Computed properties of Ti4Nb4Si5Ge3 (Pm)

The starting structure is that of TiSi (Pmm2), with 3/8 of the Si replaced by Ge and 1/2 of the Ti replaced by Nb in one ordered arrangement.

Method
Structure relaxed by PBEsol in the program VASP. Relaxed separately: the machine-learned potential PET-OMat-S.

Computing times, on virtual CPUs of a shared server
Method | k-points | One run
PBEsol (VASP) | 4×9×4 | 3.1 min on 8 CPUs
revTPSS (VASP) | 4×9×4 | 5.2 min on 8 CPUs
PET-OMat-S | n/a | under 1 s on 1 CPU
One run is the wall time to compute the 16-atom cell from scratch, at fixed geometry with those k-points, plus any analysis of its bands, orbitals and charges, which differs between methods.

The density of states is a broadened average over interpolated bands, and can be 20% or more from the value at the Fermi level itself. The k-mesh alone can make changes of about 3% in the density of states, so its trend here is hardly resolved.

Structure
The crystal is monoclinic (Pm). Its primitive cell in POSCAR format:
Ti4Nb4Si5Ge3
1.0
-4.0536 0 7.8548
0 -3.5497 0
8.8041 0 -0.0001
Si Ti Ge Nb
5 4 3 4
Direct
0.6468 0 0.8989
0.3926 0 0.1422
0.173 0.5 0.9175
0.149 0 0.3981
0.9316 0 0.6812
0.2713 0 0.777
0.5237 0.5 0.0213
0.2707 0.5 0.2743
0.7672 0 0.2702
0.3964 0.5 0.6538
0.6587 0.5 0.4016
0.8936 0.5 0.1478
0.0287 0 0.0226
0.021 0.5 0.5217
0.7665 0.5 0.7661
0.5152 0 0.5116

Properties
Property | PBEsol | PET-OMat-S
Formation energy (eV/atom) | −0.478 | −0.396
Volume per atom (Å³) | 15.34 | 16.01
Bulk modulus (GPa) | n/a | 132
Density of states within 0.4 eV of E_F (states/eV per atom) | 0.55 | n/a

It has no band gap in PBEsol, and the states at the Fermi level are mainly Ti d and Nb d.

Stability
At 0 K, PET-OMat-S finds no imaginary vibration in a supercell of 32 atoms.